Relaxed structures: Mn5Co6Si

In Mn5Co6Si, every Co atom was replaced by Fe or Ni. Each began in the structure of Mn5Co6Si, and the atoms and the lattice relaxed within its symmetry.

Mn5Co6Si (Immm), spin-polarized, relaxed in r2SCAN (VASP):
{"group": "Immm", "cell": {"a": 3.99, "b": 5.659, "c": 11.988}, "sites": [["Co", "4h", 0, 0.2449, 0.5], ["Co", "8l", 0, 0.2529, 0.1652], ["Mn", "2a", 0, 0, 0], ["Mn", "4i", 0, 0, 0.3334], ["Mn", "4j", 0, 0.5, 0.3337], ["Si", "2d", 0, 0.5, 0]]}

Mn5Fe6Si (Immm), spin-polarized, relaxed in PBEsol (VASP):
{"group": "Immm", "cell": {"a": 3.931, "b": 5.475, "c": 11.811}, "sites": [["Fe", "4h", 0, 0.2514, 0.5], ["Fe", "8l", 0, 0.25, 0.1668], ["Mn", "2a", 0, 0, 0], ["Mn", "4i", 0, 0, 0.3324], ["Mn", "4j", 0, 0.5, 0.3331], ["Si", "2d", 0, 0.5, 0]]}

Mn5Ni6Si (Immm), spin-polarized, relaxed in PBEsol (VASP):
{"group": "Immm", "cell": {"a": 3.801, "b": 6.404, "c": 11.317}, "sites": [["Mn", "2a", 0, 0, 0], ["Mn", "4i", 0, 0, 0.3259], ["Mn", "4j", 0, 0.5, 0.3408], ["Ni", "4h", 0, 0.2278, 0.5], ["Ni", "8l", 0, 0.2617, 0.1644], ["Si", "2d", 0, 0.5, 0]]}
